ZnSiSb2 (P3m1)

ZnSiSb2 was modelled from ZnSiN2 (P3m1; itself made from GaP by substitution) by replacing N by Sb.

Structure relaxed by PBEsol in the program VASP. Relaxed separately: the machine-learned potential PET-OMAD-S.

Computing times, on virtual CPUs of a shared server
Method | k-points | One run
PBEsol (VASP) | 11×11×6 | 69 s on 1 CPU
PET-OMAD-S | n/a | under 1 s on 1 CPU
One run is the wall time to compute the 4-atom cell from scratch, at fixed geometry with those k-points, plus any analysis of its bands, orbitals and charges, which differs between methods.

The density of states is a broadened average over interpolated bands, and can be 20% or more from the value at the Fermi level itself. The Fermi velocity is from interpolated bands, which at times puts it 10 to 20% too low.

The crystal is trigonal (P3m1). Its primitive cell in JSON:
{"lattice_angstrom": [[4.2504, 0.0, 0.0], [-2.1252, 3.6809, 0.0], [0.0, 0.0, 6.9874]], "species": ["Sb", "Sb", "Si", "Zn"], "fractional": [[0.0, 0.0, 0.8846], [0.6667, 0.3333, 0.364], [0.0, 0.0, 0.5187], [0.6667, 0.3333, 0.9806]]}

Property | PBEsol | PET-OMAD-S
Formation energy (eV/atom) | 0.142 | 0.116
Volume per atom (Å³) | 27.33 | 27.26
Bulk modulus (GPa) | n/a | 52
Density of states at E_F (states/eV per atom) | 0.30 | n/a
Highest phonon at Γ (cm⁻¹) | 354 | 355
Mean Fermi velocity (10⁵ m/s) | 4.3 | n/a

It has no band gap in PBEsol.

At 0 K, PBEsol finds no imaginary vibration at the zone centre. In PBEsol it is unstable against its elements.